Crystal record: Ti2Mo2S5Te3 (P3m1)

This crystal was derived from W2Mo2S5Te3 (P3m1; itself made from MoS2 by substitution) by replacing W by Ti.

Method
Structure relaxed by r2SCAN+D3(BJ) in the program VASP. Also run on that structure: LDA (GPAW). Relaxed separately: rev-vdW-DF2 (VASP).

Computing times, on virtual CPUs of a shared Intel Xeon server
Method | k-points | One run
r2SCAN+D3(BJ) (VASP) | 11×11×1 | not given
r2SCAN+D3(BJ) (GPAW) | 11×11×1 | 3.7 min on 8 CPUs
rev-vdW-DF2 (VASP) | 11×11×1 | not given
LDA (GPAW) | 11×11×1 | 3.9 min on 2 CPUs
One run is the wall time to compute the 12-atom cell from scratch, at fixed geometry with those k-points, plus any analysis of its bands, orbitals and charges, which differs between methods.

The formation energy's elemental references include the S8 molecule. The density of states is a broadened average over interpolated bands, and can be 20% or more from the value at the Fermi level itself.

Structure
data_Ti2Mo2S5Te3
_symmetry_space_group_name_H-M 'P3m1'
_symmetry_Int_Tables_number 156
_cell_length_a 3.377
_cell_length_b 3.377
_cell_length_c 25.855
_cell_angle_alpha 90
_cell_angle_beta 90
_cell_angle_gamma 120
loop_
_atom_site_label
_atom_site_fract_x
_atom_site_fract_y
_atom_site_fract_z
S1 0 0 0.5518
S2 0.3333 0.6667 0.9494
S3 0 0 0.1822
S4 0 0 0.0669
S5 0.3333 0.6667 0.436
Mo1 0 0 0.3799
Mo2 0.3333 0.6667 0.1245
Te1 0 0 0.6806
Te2 0.3333 0.6667 0.8206
Te3 0.3333 0.6667 0.3071
Ti1 0 0 0.8969
Ti2 0.3333 0.6667 0.604

Properties
Method | Formation energy (eV/atom) | Volume per atom (Å³) | Density of states within 0.4 eV of E_F (states/eV per atom)
r2SCAN+D3(BJ) | −0.906 | 21.28 | 0.39
rev-vdW-DF2 | −0.856 | 21.14 | 0.51
LDA | n/a | n/a | 0.49

It has no band gap in r2SCAN+D3(BJ), and the states at the Fermi level are mainly Ti d.